Relaxed structures: As2O3

In a sheet of As2O3, every As atom was replaced by P or Sb. Each began in the structure of As2O3, and the atoms and the in-plane lattice relaxed within its symmetry.

A sheet of As2O3, relaxed in PBEsol (VASP):
20
Lattice="4.574 0 0 0 16.3088 0 0 0 15.2783" pbc="T T F"
O 3.927 3.532 6.562
As 3.496 5.268 6.554
O 3.851 11.678 6.575
As 3.747 13.464 6.552
O 0.511 5.998 7.034
O 0.884 13.883 7.002
As 1.548 0.536 7.149
O 4.372 1.01 7.218
As 1.549 8.738 7.198
O 4.369 9.186 7.322
O 2.082 2.068 7.956
As 3.836 2.516 8.08
O 2.085 10.244 8.061
As 3.835 10.717 8.129
O 2.798 5.255 8.245
O 3.171 13.679 8.276
As 1.209 5.986 8.725
O 1.64 7.722 8.717
As 1.459 14.098 8.726
O 1.564 15.884 8.703

A sheet of As2O3, relaxed in PBE (CP2K):
20
Lattice="4.642 0 0 0 16.5206 0 0 0 15.2783" pbc="T T F"
O 3.901 3.569 6.509
As 3.65 5.367 6.546
O 3.881 11.833 6.505
As 3.696 13.639 6.544
O 0.716 5.941 6.98
O 0.783 14.149 6.977
As 1.583 0.559 7.197
O 4.441 1.037 7.21
As 1.583 8.829 7.196
O 4.44 9.302 7.218
O 2.119 2.097 8.06
As 3.904 2.571 8.082
O 2.12 10.362 8.068
As 3.904 10.84 8.081
O 3.037 5.458 8.299
O 3.104 13.771 8.301
As 1.329 6.033 8.733
As 1.375 14.282 8.734
O 1.58 7.831 8.77
O 1.56 16.088 8.774

A sheet of P2O3, relaxed in PBEsol (VASP):
20
Lattice="4.3934 0 0 0 15.1064 0 0 0 15.0232" pbc="T T F"
O 3.569 3.284 6.546
P 3.066 4.842 6.516
O 3.569 10.837 6.546
P 3.066 12.395 6.516
O 0.636 1.397 6.88
O 0.636 8.95 6.88
O 4.367 5.652 7.086
O 4.367 13.206 7.086
P 1.932 0.462 7.178
P 1.932 8.015 7.178
P 4.129 2.409 7.845
P 4.129 9.962 7.845
O 2.17 4.771 7.937
O 2.17 12.325 7.937
O 2.832 1.473 8.143
O 2.832 9.026 8.143
P 0.869 5.582 8.507
O 1.372 7.14 8.478
P 0.869 13.135 8.507
O 1.372 14.693 8.478

A sheet of P2O3, relaxed in PBE (CP2K):
20
Lattice="4.462 0 0 0 15.6265 0 0 0 15.0232" pbc="T T F"
P 3.154 4.978 6.525
P 3.154 12.791 6.525
O 3.609 3.388 6.58
O 3.609 11.201 6.58
O 0.601 1.448 6.865
O 0.601 9.261 6.865
O 0.031 5.8 7.035
O 0.031 13.613 7.035
P 1.924 0.514 7.141
P 1.924 8.327 7.141
P 4.155 2.455 7.882
P 4.155 10.269 7.882
O 2.261 4.983 7.988
O 2.261 12.796 7.988
O 2.832 1.522 8.158
O 2.832 9.335 8.158
O 1.378 7.395 8.444
O 1.378 15.208 8.444
P 0.923 5.805 8.499
P 0.923 13.618 8.499

A sheet of Sb2O3, relaxed in PBEsol (VASP):
20
Lattice="4.1799 0 0 0 17.9619 0 0 0 15.4072" pbc="T T F"
Sb 3.418 5.83 6.422
Sb 3.418 14.793 6.428
O 3.418 3.895 6.643
O 3.418 12.861 6.677
Sb 1.328 0.564 7.049
O 1.328 5.982 7.048
Sb 1.328 9.546 7.093
O 1.328 14.954 7.051
O 3.418 1.077 7.38
O 3.418 10.055 7.433
O 1.328 2.34 7.974
O 1.328 11.317 8.027
Sb 3.418 2.849 8.315
O 3.418 6.412 8.359
Sb 3.418 11.831 8.359
O 3.418 15.403 8.356
O 1.328 17.495 8.731
O 1.328 8.499 8.765
Sb 1.328 6.564 8.985
Sb 1.328 15.564 8.979

A sheet of Sb2O3, relaxed in PBE (CP2K):
20
Lattice="4.3193 0 0 0 18.7276 0 0 0 15.4072" pbc="T T F"
Sb 3.532 6.027 6.42
Sb 3.532 15.379 6.424
O 3.532 4.042 6.616
O 3.532 13.397 6.638
O 1.372 6.294 7.014
O 1.372 15.651 7.015
Sb 1.372 0.612 7.06
Sb 1.372 9.98 7.091
O 3.532 1.147 7.339
O 3.532 10.512 7.379
O 1.372 2.411 8.028
O 1.372 11.775 8.069
Sb 3.532 2.942 8.316
Sb 3.532 12.311 8.348
O 3.532 6.629 8.393
O 3.532 15.999 8.392
O 1.372 8.88 8.791
O 1.372 18.253 8.769
Sb 1.372 6.896 8.987
Sb 1.372 16.271 8.983
